Relaxed structures: PuRh2

In PuRh2, one Rh atom in 16 was replaced by Ni, Pd or Au. All runs used one cell of 24 atoms, in which the atoms and the lattice relaxed.

PuRh2 (Fd-3m), spin-polarized, relaxed in LDA:
{"group": "Fd-3m", "origin": 2, "cell": {"a": 7.346}, "sites": [["Pu", "8b", 0.125, 0.125, 0.625], ["Rh", "16c", 0, 0, 0]]}

Ni substituting for Rh in PuRh2 (Fd-3m), 1 in 16, spin-polarized, relaxed in PBEsol:
{"group": "R-3m", "cell": {"a": 10.5, "c": 12.665}, "sites": [["Ni", "3a", 0, 0, 0], ["Pu", "6c", 0, 0, 0.3736], ["Pu", "18h", 0.0004, 0.5002, 0.3759], ["Rh", "9e", 0, 0.5, 0], ["Rh", "18g", 0, 0.2493, 0.5], ["Rh", "18h", 0.0832, 0.1663, 0.1615]]}

Ni substituting for Rh in PuRh2 (Fd-3m), 1 in 16, spin-polarized, relaxed in LDA:
{"group": "R-3m", "cell": {"a": 10.41, "c": 12.54}, "sites": [["Ni", "3a", 0, 0, 0], ["Pu", "6c", 0, 0, 0.3734], ["Pu", "18h", 0.0005, 0.5002, 0.3761], ["Rh", "9e", 0, 0.5, 0], ["Rh", "18g", 0, 0.2492, 0.5], ["Rh", "18h", 0.0832, 0.1664, 0.1611]]}

Pd substituting for Rh in PuRh2 (Fd-3m), 1 in 16, spin-polarized, relaxed in PBEsol:
{"group": "R-3m", "cell": {"a": 10.506, "c": 12.823}, "sites": [["Pd", "3a", 0, 0, 0], ["Pu", "6c", 0, 0, 0.3761], ["Pu", "18h", 0.002, 0.501, 0.3753], ["Rh", "9e", 0, 0.5, 0], ["Rh", "18g", 0, 0.2498, 0.5], ["Rh", "18h", 0.0833, 0.1666, 0.1681]]}

Pd substituting for Rh in PuRh2 (Fd-3m), 1 in 16, spin-polarized, relaxed in LDA:
{"group": "R-3m", "cell": {"a": 10.414, "c": 12.704}, "sites": [["Pd", "3a", 0, 0, 0], ["Pu", "6c", 0, 0, 0.3762], ["Pu", "18h", 0.0021, 0.5011, 0.3753], ["Rh", "9e", 0, 0.5, 0], ["Rh", "18g", 0, 0.2498, 0.5], ["Rh", "18h", 0.0833, 0.1666, 0.168]]}
